Relaxed structures: Cu3Zn3P4

The amount of S in Cu3Zn3P4 was varied, by putting it in place of one P atom in cells of 40, 20 and 10 atoms. In each cell the atoms and the lattice relaxed.

Cu3Zn3P4 (P-43m), relaxed in PBE (Quantum ESPRESSO):
{"group": "P-43m", "cell": {"a": 5.524}, "sites": [["Cu", "3d", 0, 0, 0.5], ["P", "4e", 0.2329, 0.2329, 0.2329], ["Zn", "3c", 0, 0.5, 0.5]]}

S substituting for P in Cu3Zn3P4 (P-43m), 6.25% S, relaxed in PBE (Quantum ESPRESSO):
{"group": "R3m", "cell": {"a": 15.609, "c": 9.616}, "sites": [["Cu", "9b", 0.0835, 0.167, 0.1655], ["Cu", "9b", 0.1728, 0.0864, 0.8396], ["Cu", "18c", 0.0838, 0.4169, 0.1671], ["P", "9b", 0.0902, 0.1805, 0.4079], ["P", "9b", 0.1576, 0.0788, 0.0814], ["P", "9b", 0.1667, 0.3333, 0.1007], ["P", "18c", 0.0894, 0.4112, 0.4111], ["S", "3a", 0, 0, 0.7496], ["Zn", "9b", 0.0861, 0.1723, 0.6648], ["Zn", "9b", 0.1656, 0.0828, 0.3344], ["Zn", "18c", 0.0012, 0.2508, 0.9996]]}

S substituting for P in Cu3Zn3P4 (P-43m), 12.5% S, relaxed in PBE (Quantum ESPRESSO):
{"group": "R3m", "cell": {"a": 7.784, "c": 19.446}, "sites": [["Cu", "9b", 0.018, 0.509, 0.254], ["Cu", "9b", 0.1668, 0.3337, 0.0842], ["P", "3a", 0, 0, 0.3852], ["P", "9b", 0.1764, 0.3529, 0.2056], ["P", "9b", 0.1791, 0.3581, 0.7057], ["S", "3a", 0, 0, 0.8752], ["Zn", "9b", 0.0051, 0.5026, 0.9993], ["Zn", "9b", 0.1685, 0.337, 0.8311]]}

S substituting for P in Cu3Zn3P4 (P-43m), 25% S, relaxed in PBE (Quantum ESPRESSO):
{"group": "R3m", "cell": {"a": 7.776, "c": 9.791}, "sites": [["Cu", "9b", 0.0045, 0.5023, 0.4936], ["P", "9b", 0.1795, 0.3591, 0.5874], ["S", "3a", 0, 0, 0.251], ["Zn", "9b", 0.1729, 0.3458, 0.3354]]}
